Crystal record: MoSi2C3 (Cmc21)

The starting structure is that of SiC (P6_3mc), with 1/3 of the Si replaced by Mo in one ordered arrangement.

Method
We optimised the atoms and lattice with plane-wave r2SCAN in VASP, keeping the symmetry. We then ran RPA@r2SCAN (VASP) on the result. For comparison we relaxed it with PBEsol (VASP).

Computing times, on virtual CPUs of a shared Intel Xeon server
Method | k-points | One run
r2SCAN (VASP) | 9×6×9 | not given
r2SCAN (GPAW) | 9×6×9 | 12 min on 8 CPUs
PBEsol (VASP) | 9×6×9 | not given
TM (VASP) | 9×6×9 | not given
HSE06 (VASP) | 5×3×5 | not given
RPA@r2SCAN (VASP) | n/a | not given
PBEsol+DMFT (w2dynamics) | 12×8×12 | not given
One run is the wall time to compute the 12-atom cell from scratch, at fixed geometry with those k-points, plus any analysis of its bands, orbitals and charges, which differs between methods. The RPA's time for a cell covers about twenty starts of its program, on the primitive cell and several k-meshes, which count as one run. DMFT's k-points and times are for primitive cells, which can have fewer atoms, and one run covers its bands and all the iterations of its loop.

A machine-learned potential finds that this structure, once disturbed, distorts and gains at least 22 meV per atom. The formation energy's elemental references include diamond-cubic C. The RPA's numerical error is about 5 meV per atom in a crystal with a clear gap and 15 in one without, or at times three times that, so it doesn't resolve smaller differences. The density of states is a broadened average over interpolated bands, and can be 20% or more from the value at the Fermi level itself.

Structure
The crystal is orthorhombic (Cmc21). Its primitive cell in POSCAR format:
MoSi2C3
1.0
3.0983 0 0
0 0 5.0055
1.5492 -8.6515 0
C Si Mo
6 4 2
Direct
0.8755 0.1278 0.2491
0.4331 0.6147 0.1339
0.5669 0.1147 0.8661
0.1245 0.6278 0.7509
0.2233 0.1179 0.5534
0.7767 0.6179 0.4466
0.8805 0.5022 0.2391
0.1195 0.0022 0.7609
0.2257 0.4929 0.5486
0.7743 0.9929 0.4514
0.4465 0.0194 0.1069
0.5535 0.5194 0.8931

Properties
Method | Formation energy (eV/atom) | Volume per atom (Å³) | Density of states within 0.4 eV of E_F (states/eV per atom)
r2SCAN | 0.112 | 11.18 | 0.39
PBEsol | 0.181 | 11.06 | 0.41
RPA@r2SCAN | 0.193 | n/a | n/a

It has no band gap in r2SCAN, and the states at the Fermi level are mainly Mo d. Dynamical mean-field theory (PBEsol+DMFT in w2dynamics; U = 3.2 eV and J = 0.53 eV on Mo d) describes the paramagnet at 600 K. Such results depend on U and J. The paramagnet is a Fermi liquid. It has a mass enhancement of 1.2 and no large unscreened d moment.

Stability
At 0 K, the machine-learned potential PET-OMat-S finds a vibration that is very soft or unstable. In r2SCAN it is unstable against its elements.